CaSeF6 (C2/m)

This crystal was built from SrTeF6 (C2/m) by replacing Sr by Ca, then replacing Te by Se.

The geometry is from r2SCAN (VASP, 520 eV cutoff) under symmetry constraints. Single-point runs followed with the hybrid HSE06 (VASP). Values from PBEsol (VASP) follow a separate relaxation.

Computing times, on virtual CPUs of a shared Intel Xeon server
Method | k-points | One run
r2SCAN (VASP) | 7×7×7 | not given
PBEsol (VASP) | 7×7×7 | not given
MS2 (GPAW) | 7×7×7 | 6 min on 8 CPUs
MS1 (VASP) | 7×7×7 | not given
HSE06 (VASP) | 4×4×4 | not given
DD-RSH-CAM (VASP) | 4×4×4 | not given
HSE06+BSE (VASP) | 6×6×6 | not given
One run is the wall time to compute the 8-atom cell from scratch, at fixed geometry with those k-points, plus any analysis of its bands, orbitals and charges, which differs between methods. One run of DD-RSH-CAM (VASP) leaves out the run for its permittivity. The time of a method with +BSE in its name includes its semilocal bands and screening, but not the run whose gap it borrows.

Optical values are for the mean permittivity over polarisations, from direct transitions, broadened by 0.1 eV or more, and lack excitons, local fields and phonons. They have a k-mesh of their own (10×10×10), which can leave them a few per cent off. For HSE06 they come from the transitions of r2SCAN, all moved by the difference between the direct gaps, which can jump by a few tenths of an eV where that gap changes its k-point or its bands. The onset of absorption is not the band gap. In tests on known crystals, it was typically 23% too low in PBEsol and 8% too low in r2SCAN, but 9% too high with the hybrid HSE06.

data_CaSeF6
_symmetry_space_group_name_H-M 'C2/m'
_symmetry_Int_Tables_number 12
_cell_length_a 9.717
_cell_length_b 5.938
_cell_length_c 5.627
_cell_angle_alpha 90
_cell_angle_beta 124.71
_cell_angle_gamma 90
loop_
_atom_site_label
_atom_site_fract_x
_atom_site_fract_y
_atom_site_fract_z
F1 0.2708 0 0.3897
F2 0.4419 0.2305 0.2139
Ca1 0 0 0
Se1 0 0.5 0.5

Property | Method and value
Band gap (eV) | r2SCAN gives 4.95, HSE06 gives 5.97, PBEsol gives 4.59
Formation energy (eV/atom) | r2SCAN gives −2.620, PBEsol gives −2.536
Volume per atom (Å³) | r2SCAN gives 16.68, PBEsol gives 17.17
Onset of strong absorption (10 per μm), in eV | r2SCAN gives 5.06, HSE06 gives 6.07, PBEsol gives 4.68

In r2SCAN the gap is nearly direct; the valence edge is mainly F p and Se s; the conduction edge is mainly Se p and F p. The hybrid DD-RSH-CAM in the program VASP disagrees on the band gap, giving 8.64 eV. Local-orbital LDA in the program SIESTA has no result, as its relaxation didn't settle in 14 steps. Excitons were added by the Bethe-Salpeter equation (HSE06+BSE, in VASP), on PBEsol bands moved rigidly to the gap of HSE06. In tests, such excitons' binding energies lay up to 35% above those of published calculations. The ions are held still. In a polar crystal their screening weakens the real binding, at times severalfold if it is well under 1 eV. The equation's k-mesh and limited bands can put its refractive index 5% off, or 10% near the absorption edge. HSE06's gap is often 1 to 3 eV too narrow in a wide-gap crystal, and about 1 eV in a thin film, which puts the excitons too low by as much, and an index up to 15% too high. In HSE06+BSE, the lowest direct exciton's binding energy is 1.97 eV, the lowest bright exciton's energy is 4.04 eV, the onset of strong absorption is 3.91 eV and the mean refractive index at 589 nm is 1.67. The binding energy counts from the smallest direct gap, and that exciton is bright.

At 0 K, the machine-learned potential PET-MAD-S 1.6 finds it unstable, with imaginary vibration at the zone centre (down to 36i cm⁻¹).